Trigonal In5GaP3As3 from first principles

In5GaP3As3 was modelled from In2PAs (P3m1; itself made from InP by substitution) by replacing 16.7% of the In by Ga in an ordered pattern.

We optimised the atoms and lattice with plane-wave PBE, keeping the symmetry. For comparison we relaxed it with the machine-learned potential PET-OMat-S and r2SCAN.

Computing times, on virtual CPUs of a shared Intel Xeon (Granite Rapids) server
Method | k-points | One run
PBE | 4×4×4 | 1.8 min on 1 CPU
r2SCAN | 4×4×4 | 54 s on 1 CPU
PET-OMat-S | n/a | under 1 s on 1 CPU
One run is the wall time to compute the 12-atom cell from scratch, at fixed geometry with those k-points, plus any analysis of its bands, orbitals and charges, which differs between methods.

The formation energy's elemental references include orthorhombic P.

Property | PBE | PET-OMat-S | r2SCAN
Band gap (eV) | 0.00 | n/a | 0.52
Formation energy (eV/atom) | −0.239 | −0.235 | −0.377
Volume per atom (Å³) | 26.95 | 26.99 | 26.06
Bulk modulus (GPa) | 55 | 54 | n/a
Harmonic-mean electron mass (m_e) | n/a | n/a | 0.052
Harmonic-mean hole mass (m_e) | n/a | n/a | 0.13

It has no band gap in PBE. The tight-binding model GFN1-xTB has no result, as it failed a test of convergence.

At 0 K, PBE finds no imaginary vibration at the zone centre. Its PBE energy of mixing from In2PAs and Ga2PAs in the P3m1 structure is +13 meV/atom.

The crystal is trigonal (P31m). Its primitive cell in fractional coordinates:
a, b, c = 6.965, 7.323, 7.323 Å; α, β, γ = 120°, 90°, 90°
P 0.3804 0 0.6846
P 0.3804 0.3154 0.3154
P 0.3804 0.6846 0
As 0.8504 0 0
As 0.8774 0.3333 0.6667
As 0.8774 0.6667 0.3333
Ga 0.4901 0 0
In 0.4939 0.3333 0.6667
In 0.4939 0.6667 0.3333
In 0.0086 0 0.6735
In 0.0086 0.3265 0.3265
In 0.0086 0.6735 0